Relaxed structures: Ga2CS

In Ga2CS, one S atom in 7 was replaced by As, Se or Sb. All runs used one cell of 28 atoms, in which the atoms and the lattice relaxed.

Ga2CS (R3m), relaxed in PBE+D3(BJ) (GPAW):
{"group": "R3m", "cell": {"a": 3.515, "c": 18.394}, "sites": [["C", "3a", 0, 0, 0.6277], ["Ga", "3a", 0, 0, 0.5203], ["Ga", "3a", 0, 0, 0.9803], ["S", "3a", 0, 0, 0.1218]]}

As substituting for S in Ga2CS (R3m), 1 in 7, relaxed in PBE+D3(BJ) (GPAW):
{"group": "R3", "cell": {"a": 9.313, "c": 18.487}, "sites": [["As", "3a", 0, 0, 0.8313], ["C", "3a", 0, 0, 0.3416], ["C", "9b", 0.0479, 0.8078, 0.0092], ["C", "9b", 0.1412, 0.4275, 0.3402], ["Ga", "3a", 0, 0, 0.234], ["Ga", "3a", 0, 0, 0.6963], ["Ga", "9b", 0.0472, 0.8124, 0.901], ["Ga", "9b", 0.0487, 0.81, 0.3628], ["Ga", "9b", 0.1402, 0.4286, 0.233], ["Ga", "9b", 0.1433, 0.4292, 0.6963], ["S", "9b", 0.0439, 0.8082, 0.5034], ["S", "9b", 0.1446, 0.4312, 0.8364]]}

Se substituting for S in Ga2CS (R3m), 1 in 7, relaxed in PBE+D3(BJ) (GPAW):
{"group": "R3", "cell": {"a": 9.321, "c": 18.507}, "sites": [["C", "3a", 0, 0, 0.6577], ["C", "9b", 0.0473, 0.2386, 0.3258], ["C", "9b", 0.1422, 0.7146, 0.6571], ["Ga", "3a", 0, 0, 0.3089], ["Ga", "3a", 0, 0, 0.7648], ["Ga", "9b", 0.0464, 0.2389, 0.4327], ["Ga", "9b", 0.0478, 0.2381, 0.9723], ["Ga", "9b", 0.1384, 0.7156, 0.764], ["Ga", "9b", 0.1436, 0.7153, 0.3051], ["S", "9b", 0.0472, 0.2364, 0.8303], ["S", "9b", 0.1425, 0.7126, 0.1634], ["Se", "3a", 0, 0, 0.1665]]}

Sb substituting for S in Ga2CS (R3m), 1 in 7, relaxed in PBE+D3(BJ) (GPAW):
{"group": "R3", "cell": {"a": 9.348, "c": 18.71}, "sites": [["C", "3a", 0, 0, 0.3418], ["C", "9b", 0.0483, 0.8067, 0.011], ["C", "9b", 0.1395, 0.4262, 0.3382], ["Ga", "3a", 0, 0, 0.235], ["Ga", "3a", 0, 0, 0.6895], ["Ga", "9b", 0.0491, 0.805, 0.904], ["Ga", "9b", 0.0503, 0.8114, 0.3629], ["Ga", "9b", 0.1368, 0.4273, 0.2321], ["Ga", "9b", 0.1435, 0.4292, 0.6958], ["S", "9b", 0.0413, 0.8074, 0.5044], ["S", "9b", 0.1467, 0.4333, 0.8368], ["Sb", "3a", 0, 0, 0.8283]]}
